Relaxed structures: Al5PAsSb3

Films of Al5PAsSb3 with (11-20) faces were cut to different thicknesses. Each has the bulk's composition, and bare surfaces. Indices refer to the conventional cell of the ordered crystal (R3m). The in-plane lattice was held at the bulk's, and all atoms relaxed.

Al5PAsSb3 (R3m), relaxed in HSE06:
{"group": "R3m", "cell": {"a": 4.193, "c": 51.512}, "sites": [["Al", "3a", 0, 0, 0.0011], ["Al", "3a", 0, 0, 0.2048], ["Al", "3a", 0, 0, 0.3968], ["Al", "3a", 0, 0, 0.5971], ["Al", "3a", 0, 0, 0.8008], ["As", "3a", 0, 0, 0.049], ["P", "3a", 0, 0, 0.2509], ["Sb", "3a", 0, 0, 0.4485], ["Sb", "3a", 0, 0, 0.6487], ["Sb", "3a", 0, 0, 0.8523]]}

The (11-20) surface of Al5PAsSb3 (R3m), 4.2 Å film, relaxed in HSE06:
20
Lattice="17.3269 -0.0021 0 -1.0163 7.2 0 0 0 15.0939" pbc="T T F"
Sb 11.404 0.22 6.098
Sb 7.27 4.36 6.097
Sb 0.171 6.013 6.121
As 14.44 3.133 6.416
P 4.246 1.588 6.64
Al 9.526 5.18 7.242
Al 13.662 0.982 7.27
Al 16.601 3.814 7.293
Al 2.45 6.689 7.296
Al 6.368 2.209 7.356
Al 5.86 5.809 7.738
Al 17.109 0.214 7.801
Al 2.958 3.089 7.797
Al 13.154 4.582 7.824
Al 10.035 1.58 7.852
P 3.738 5.188 8.454
As 13.932 6.733 8.678
Sb 7.778 0.76 8.997
Sb 0.679 2.413 8.973
Sb 10.896 3.82 8.996

The (11-20) surface of Al5PAsSb3 (R3m), 4.2 Å film, relaxed in PBEsol:
20
Lattice="17.3092 0.0019 0 -1.0136 7.1808 0 0 0 15.0939" pbc="T T F"
Sb 11.406 0.203 6.086
Sb 7.277 4.341 6.091
Sb 0.176 5.992 6.109
As 14.429 3.129 6.397
P 4.246 1.583 6.619
Al 13.639 0.995 7.293
Al 16.576 3.816 7.314
Al 9.511 5.173 7.277
Al 2.441 6.676 7.314
Al 6.358 2.21 7.376
Al 5.851 5.801 7.718
Al 17.082 0.226 7.78
Al 10.018 1.583 7.817
Al 2.947 3.086 7.78
Al 13.132 4.585 7.801
P 3.739 5.174 8.475
As 13.923 6.719 8.697
Sb 7.784 0.751 9.003
Sb 0.683 2.401 8.985
Sb 10.899 3.794 9.008

The (11-20) surface of Al5PAsSb3 (R3m), 4.2 Å film, relaxed in r2SCAN:
20
Lattice="17.3546 0.0023 0 -1.0161 7.1986 0 0 0 15.0939" pbc="T T F"
Sb 11.422 0.228 6.098
Sb 7.283 4.362 6.097
Sb 0.173 6.012 6.122
As 14.464 3.138 6.429
P 4.254 1.586 6.648
Al 9.545 5.18 7.235
Al 13.684 0.987 7.266
Al 16.627 3.815 7.291
Al 2.455 6.686 7.296
Al 6.379 2.21 7.354
Al 5.87 5.809 7.74
Al 17.135 0.216 7.803
Al 2.963 3.087 7.798
Al 13.176 4.586 7.827
Al 10.053 1.581 7.859
P 3.746 5.186 8.446
As 13.956 6.737 8.665
Sb 7.791 0.763 8.997
Sb 0.681 2.413 8.972
Sb 10.914 3.827 8.996

The (11-20) surface of Al5PAsSb3 (R3m), 6.3 Å film, relaxed in HSE06:
30
Lattice="17.3269 -0.0021 0 -1.0163 7.2 0 0 0 17.1878" pbc="T T F"
Sb 11.3 0.413 6.128
Sb 6.94 4.7 6.144
Sb 0.049 6.195 6.151
As 14.289 3.247 6.4
P 4.086 1.709 6.552
Al 9.459 5.206 6.828
Al 6.308 2.265 6.903
Al 16.605 3.782 6.876
Al 13.758 0.929 6.975
Al 2.508 6.672 7.036
Sb 7.778 0.86 8.594
Al 10.453 1.174 8.594
Sb 0.696 2.379 8.594
Al 3.344 2.739 8.594
Sb 10.863 3.816 8.594
Al 13.537 4.183 8.594
P 3.652 5.23 8.594
Al 6.053 5.485 8.594
As 13.962 6.695 8.594
Al -0.87 6.973 8.594
Al 13.758 0.929 10.213
Al 2.508 6.672 10.151
Al 6.308 2.265 10.285
Al 16.605 3.782 10.312
Al 9.459 5.206 10.36
P 4.086 1.709 10.635
As 14.289 3.247 10.788
Sb 6.94 4.7 11.044
Sb 0.049 6.195 11.036
Sb 11.3 0.413 11.059

The (11-20) surface of Al5PAsSb3 (R3m), 6.3 Å film, relaxed in PBEsol:
30
Lattice="17.3092 0.0019 0 -1.0136 7.1808 0 0 0 17.1878" pbc="T T F"
Sb 11.292 0.419 6.117
Sb 6.924 4.704 6.139
Sb 0.043 6.191 6.141
As 14.265 3.251 6.387
P 4.079 1.712 6.539
Al 6.303 2.27 6.927
Al 16.58 3.787 6.899
Al 9.441 5.203 6.852
Al 13.743 0.935 6.994
Al 2.496 6.661 7.054
Sb 7.789 0.842 8.594
Al 10.472 1.141 8.594
Sb 0.707 2.363 8.594
Al 3.359 2.721 8.594
Sb 10.861 3.794 8.594
Al 13.539 4.157 8.594
P 3.646 5.204 8.594
Al 6.046 5.448 8.594
As 13.958 6.666 8.594
Al -0.854 6.932 8.594
Al 2.496 6.661 10.133
Al 13.743 0.935 10.194
Al 6.303 2.27 10.261
Al 16.58 3.787 10.289
Al 9.441 5.203 10.335
P 4.079 1.712 10.649
As 14.265 3.251 10.801
Sb 6.924 4.704 11.049
Sb 0.043 6.191 11.047
Sb 11.292 0.419 11.071

The (11-20) surface of Al5PAsSb3 (R3m), 6.3 Å film, relaxed in r2SCAN:
30
Lattice="17.3546 0.0023 0 -1.0161 7.1986 0 0 0 17.1878" pbc="T T F"
Sb 11.321 0.416 6.122
Sb 6.953 4.703 6.138
Sb 0.051 6.195 6.148
As 14.314 3.248 6.404
P 4.095 1.706 6.553
Al 9.479 5.204 6.814
Al 6.317 2.266 6.893
Al 16.628 3.785 6.868
Al 13.783 0.931 6.968
Al 2.514 6.669 7.032
Sb 7.79 0.867 8.594
Al 10.472 1.176 8.594
Sb 0.695 2.384 8.594
Al 3.348 2.738 8.594
Sb 10.879 3.822 8.594
Al 13.559 4.187 8.594
P 3.659 5.229 8.594
Al 6.063 5.488 8.594
As 13.984 6.699 8.594
Al -0.874 6.974 8.594
Al 13.783 0.931 10.22
Al 2.514 6.669 10.156
Al 6.317 2.266 10.295
Al 16.628 3.785 10.32
Al 9.479 5.204 10.374
P 4.095 1.706 10.635
As 14.314 3.248 10.784
Sb 6.953 4.703 11.05
Sb 0.051 6.195 11.04
Sb 11.321 0.416 11.065

The (11-20) surface of Al5PAsSb3 (R3m), 8.4 Å film, relaxed in HSE06:
40
Lattice="17.3269 -0.0021 0 -1.0163 7.2 0 0 0 19.2817" pbc="T T F"
Sb 11.276 0.423 6.042
Sb 6.969 4.672 6.037
Sb 0.077 6.179 6.067
As 14.318 3.25 6.44
P 4.039 1.723 6.661
Al 9.428 5.267 6.897
Al 6.249 2.331 7.009
Al 16.604 3.847 6.998
Al 13.656 0.981 7.094
Al 2.429 6.703 7.207
Al 10.315 1.277 8.39
Al 6.028 5.556 8.389
Al -0.977 7.063 8.366
Al 13.501 4.258 8.531
Al 3.297 2.809 8.62
Sb 10.846 3.871 8.633
As 13.894 6.756 8.641
Sb 7.68 0.915 8.667
Sb 0.648 2.424 8.707
P 3.657 5.272 8.651
Sb 11.354 0.271 10.649
P 4.165 1.672 10.631
As 14.402 3.156 10.641
Sb 7.172 4.515 10.615
Sb 0.14 6.024 10.575
Al 2.789 6.409 10.661
Al 14.009 0.658 10.751
Al 6.537 1.956 10.893
Al -0.469 3.463 10.916
Al 9.807 4.877 10.892
Al 2.937 3.103 12.075
Al 13.148 4.581 12.188
Al 17.112 0.247 12.284
Al 5.741 5.931 12.273
Al 9.936 1.667 12.385
P 3.531 5.323 12.62
As 13.809 6.85 12.842
Sb 7.477 1.072 13.245
Sb 0.585 2.579 13.215
Sb 10.767 4.023 13.24

The (11-20) surface of Al5PAsSb3 (R3m), 8.4 Å film, relaxed in PBEsol:
40
Lattice="17.3092 0.0019 0 -1.0136 7.1808 0 0 0 19.2817" pbc="T T F"
Sb 11.259 0.429 6.028
Sb 6.967 4.661 6.021
Sb 0.077 6.166 6.047
As 14.303 3.253 6.435
P 4.025 1.725 6.661
Al 9.407 5.27 6.932
Al 6.237 2.34 7.048
Al 16.584 3.858 7.038
Al 13.622 0.996 7.127
Al 2.405 6.694 7.242
Al -0.972 7.034 8.348
Al 10.313 1.264 8.382
Al 6.031 5.527 8.374
Al 13.501 4.245 8.535
Al 3.306 2.8 8.633
Sb 10.846 3.857 8.642
As 13.885 6.737 8.643
Sb 7.68 0.902 8.684
Sb 0.657 2.41 8.729
P 3.662 5.25 8.652
Sb 11.353 0.267 10.639
P 4.169 1.66 10.63
As 14.391 3.147 10.638
Sb 7.173 4.492 10.598
Sb 0.15 6 10.552
Al 2.8 6.39 10.648
Al 14.007 0.654 10.746
Al 6.537 1.937 10.907
Al -0.465 3.444 10.934
Al 9.807 4.854 10.9
Al 2.912 3.103 12.039
Al 17.09 0.267 12.243
Al 13.115 4.586 12.155
Al 5.731 5.93 12.234
Al 9.914 1.679 12.35
P 3.518 5.316 12.621
As 13.797 6.843 12.846
Sb 0.584 2.575 13.235
Sb 7.474 1.071 13.26
Sb 10.752 4.019 13.254

The (11-20) surface of Al5PAsSb3 (R3m), 8.4 Å film, relaxed in r2SCAN:
40
Lattice="17.3546 0.0023 0 -1.0161 7.1986 0 0 0 19.2817" pbc="T T F"
Sb 11.298 0.429 6.038
Sb 6.979 4.679 6.035
Sb 0.075 6.183 6.066
As 14.341 3.252 6.446
P 4.048 1.721 6.663
Al 9.448 5.266 6.876
Al 6.26 2.331 6.991
Al 16.629 3.847 6.977
Al 13.687 0.979 7.08
Al 2.439 6.697 7.191
Al 10.334 1.279 8.392
Al 6.038 5.557 8.394
Al -0.98 7.061 8.373
Al 13.523 4.262 8.533
Al 3.3 2.809 8.619
Sb 10.863 3.877 8.621
P 3.662 5.272 8.646
As 13.917 6.759 8.636
Sb 7.693 0.92 8.654
Sb 0.647 2.428 8.693
P 4.171 1.673 10.635
As 14.425 3.16 10.646
Sb 7.185 4.52 10.628
Sb 0.139 6.027 10.589
Sb 11.371 0.278 10.66
Al 14.031 0.662 10.749
Al 2.792 6.408 10.662
Al 6.546 1.957 10.887
Al -0.472 3.462 10.908
Al 9.826 4.878 10.89
Al 2.947 3.098 12.091
Al 13.178 4.579 12.201
Al 17.137 0.248 12.304
Al 5.752 5.93 12.291
Al 9.956 1.666 12.406
P 3.54 5.321 12.619
As 13.833 6.851 12.836
Sb 7.487 1.08 13.247
Sb 0.583 2.583 13.215
Sb 10.79 4.028 13.244
